CaMn2Sb2 (P21/m)

CaMn2Sb2 was built from CaMn2Bi2 (P21/m) by replacing Bi by Sb.

How was it computed?
PBEsol: plane-wave DFT (our DFT code), gave the structure
HSE06: hybrid DFT (our DFT code), relaxed for itself
PET-OMat-S: machine-learned potential, relaxed for itself

Computing times, on virtual CPUs of a shared AMD EPYC server
Method | k-points | One run
PBEsol (our DFT code) | 5×8×5 | 2.3 min on 1 CPU
MS0 (VASP) | 5×8×5 | not given
r2SCAN (our DFT code) | 5×8×5 | 75 s on 2 CPUs
HSE06 (our DFT code) | 5×8×5 | 68 s on 16 CPUs
PET-OMat-S | n/a | under 1 s on 1 CPU
PBEsol+DMFT (w2dynamics) | 8×6×6 | not given
One run is the wall time to compute the 10-atom cell from scratch, at fixed geometry with those k-points, plus any analysis of its bands, orbitals and charges, which differs between methods. DMFT's k-points and times are for primitive cells, which can have fewer atoms, and one run covers its bands and all the iterations of its loop.

The formation energy's elemental references include antiferromagnetic fcc Mn. HSE06 tends to make a metal's bands too wide and its moments too large, so a GGA is often nearer to measurement. Bulk CaMn2Sb2 was computed with parallel spins. At its relaxed geometry under PBEsol, the lower of two antiparallel starts ends within 15 meV per magnetic atom, so the true order is left open.

Where are the atoms?
The crystal is monoclinic (P21/m). Its primitive cell in POSCAR format:
CaMn2Sb2
1.0
7.0897 0 0.2289
0 4.0921 0
-0.4686 0 7.1622
Ca Mn Sb
2 4 4
Direct
0.023 0.75 0.2417
0.977 0.25 0.7583
0.4995 0.75 0.2497
0.5005 0.25 0.7503
0.6296 0.75 0.5751
0.3704 0.25 0.4249
0.2698 0.75 0.6166
0.7302 0.25 0.3834
0.6874 0.75 0.9296
0.3126 0.25 0.0704

What is known of its stability?
At 0 K, PBEsol finds no imaginary vibration at the zone centre.

What does the calculation predict?
Property | PBEsol | HSE06 | PET-OMat-S
Formation energy (eV/atom) | −0.252 | n/a | −0.281
Spin moment per atom (μB) | 0.95 | 1.98 | n/a
Volume per atom (Å³) | 20.82 | n/a | 22.78
Bulk modulus (GPa) | 56 | n/a | 42

It has no band gap in PBEsol, and the states at the Fermi level are mainly Mn d. It has none in HSE06 either. Dynamical mean-field theory (PBEsol+DMFT in w2dynamics; U = 6 eV and J = 0.76 eV on Mn d; a static U of 2 eV on Sb p) describes the paramagnet at 600 K. Such results depend on U and J, and some true Mott insulators stay metals. The paramagnet is a bad metal, in which d electrons of Mn scatter too strongly to form quasiparticles, so it has no mass enhancement. It has unscreened d moments of up to 2.9 μB.

What has been measured?
A sample of this composition has been made, with a cell that fits P-3m1 (Boswell et al., 2026).